Crystal record: CrMnPt2Cd2 (Pm)

This crystal was modelled from CrFePt2Cd2 (R3m; itself made from MnPtSn by substitution) by replacing Fe by Mn.

Structure relaxed by PBE in a DFT program. Also run on that structure: r2SCAN. Relaxed separately: the machine-learned potential PET-OMat-S.

Computing times, on virtual CPUs of a shared Intel Xeon (Granite Rapids) server
Method | k-points | One run
PBE | 7×4×4 | 77 s on 16 CPUs
r2SCAN | 7×4×4 | 4.4 min on 4 CPUs
PET-OMat-S | n/a | under 1 s on 1 CPU
One run is the wall time to compute the 12-atom cell from scratch, at fixed geometry with those k-points, plus any analysis of its bands, orbitals and charges, which differs between methods.

To within 0.02 Å, the relaxed crystal has the higher symmetry Cm. A machine-learned potential finds that this structure, once disturbed, distorts and gains at least 175 meV per atom. In a test of crystals so near a higher symmetry, about one in twenty had stopped over 1 meV per atom short of its minimum. The density of states is a broadened average over interpolated bands, and can be 20% or more from the value at the Fermi level itself. The formation energy's elemental references include antiferromagnetic fcc Mn. Bulk CrMnPt2Cd2 was computed with one antiparallel order, which can lower its symmetry. At its relaxed geometry under PBE, the parallel order ends about 140 meV per magnetic atom higher, and no other order was tried.

Property | Method and value
Formation energy (eV/atom) | PBE gives 0.058, PET-OMat-S gives 0.122
Volume per atom (Å³) | PBE gives 20.30, PET-OMat-S gives 21.24
Bulk modulus (GPa) | PET-OMat-S gives 108
Density of states within 0.4 eV of E_F (states/eV per atom) | PBE gives 0.55, r2SCAN gives 0.44

It has no band gap in PBE.

At 0 K, PET-OMat-S finds it unstable, with imaginary vibration in a supercell of 24 atoms (down to 48i cm⁻¹). In PBE it is unstable against its elements.

The crystal is monoclinic (Pm). Its primitive cell in fractional coordinates:
a, b, c = 4.335, 7.833, 7.81 Å; α, β, γ = 66.7°, 90°, 90°
Cr 0 0.0028 0.0001
Cr 0.5 0.0029 0.5003
Mn 0.5 0.498 0.0036
Mn 0 0.4979 0.5036
Cd 0 0.2482 0.2476
Cd 0 0.7511 0.7492
Cd 0.5 0.2482 0.7477
Cd 0.5 0.7511 0.2492
Pt 0.5 0.1264 0.1225
Pt 0 0.6235 0.1268
Pt 0 0.1264 0.6226
Pt 0.5 0.6235 0.6268